Crystal record: Ti2AlSi (P4/mmm)

Ti2AlSi was modelled from TiAl (P4/mmm) by replacing 50% of the Al by Ag in an ordered pattern, then replacing Ag by Si.

How was it computed?
We optimised the atoms and lattice with plane-wave r2SCAN in our DFT code, keeping the symmetry. We then ran optB86b-vdW+SOC (VASP) on the result. For comparison we relaxed it with the hybrid HSE06 (our DFT code) and PBEsol (our DFT code).

Computing times, on virtual CPUs of a shared AMD EPYC server
Method | k-points | One run
r2SCAN (our DFT code) | 10×10×9 | 20 s on 1 CPU
PBEsol (our DFT code) | 10×10×9 | 14 s on 1 CPU
optB86b-vdW+SOC (VASP) | 10×10×9 | not given
MS2 (GPAW) | 10×10×9 | not given
HSE06 (our DFT code) | 8×8×7 | 30 s on 2 CPUs
HSE12 (our DFT code) | 8×8×7 | 31 s on 2 CPUs
RPA@r2SCAN (VASP) | n/a | not given
PBEsol+DMFT (w2dynamics) | 14×14×14 | not given
One run is the wall time to compute the 4-atom cell from scratch, at fixed geometry with those k-points, plus any analysis of its bands, orbitals and charges, which differs between methods. The RPA's time for a cell covers about twenty starts of its program, on the primitive cell and several k-meshes, which count as one run. DMFT's k-points and times are for primitive cells, which can have fewer atoms, and one run covers its bands and all the iterations of its loop.

HSE06 tends to make a metal's bands too wide and its moments too large, so a GGA is often nearer to measurement. The density of states is a broadened average over interpolated bands, and can be 20% or more from the value at the Fermi level itself.

Where are the atoms?
The crystal is tetragonal (P4/mmm). Its primitive cell in extended XYZ format, in Å:
4
Lattice="2.7532 -2.7532 0 2.7532 2.7532 0 0 0 3.9525" pbc="T T T"
Si 1.377 1.377 1.976
Al 1.377 -1.377 1.976
Ti 0 0 0
Ti 2.753 0 0

What does the calculation predict?
Formation energy (eV/atom): r2SCAN gives −0.534, HSE06 gives −0.546, PBEsol gives −0.550
Volume per atom (Å³): r2SCAN gives 14.98, HSE06 gives 14.93, PBEsol gives 14.73
Bulk modulus (GPa): HSE06 gives 140, PBEsol gives 138
Density of states at E_F (states/eV per atom): r2SCAN gives 0.58, HSE06 gives 0.44, PBEsol gives 0.63, optB86b-vdW+SOC gives 0.64
Shear modulus (GPa): HSE06 gives 92, PBEsol gives 83
Debye temperature from elasticity (K): HSE06 gives 628, PBEsol gives 597
Highest phonon at Γ (cm⁻¹): r2SCAN gives 361, HSE06 gives 360, PBEsol gives 357

It has no band gap in r2SCAN, and the states at the Fermi level are mainly Ti d. It has none in HSE06 or HSE12 either. Dynamical mean-field theory (PBEsol+DMFT in w2dynamics; U = 3.7 eV and J = 0.57 eV on Ti d) describes the paramagnet at 600 K. Such results depend on U and J. The paramagnet is a Fermi liquid. It has a mass enhancement of 1.2 and no large unscreened d moment.

What is known of its stability?
At 0 K, r2SCAN finds no imaginary vibration at the zone centre, though the machine-learned potential MACE-MPA-0 finds it unstable, with imaginary vibration in a supercell of 32 atoms (down to 45i cm⁻¹). The RPA's numerical error is about 5 meV per atom in a crystal with a clear gap and 15 in one without, or at times three times that, so it doesn't resolve smaller differences. In RPA@r2SCAN (VASP), at the r2SCAN geometry, this crystal's formation energy from the elements is −0.464 eV/atom.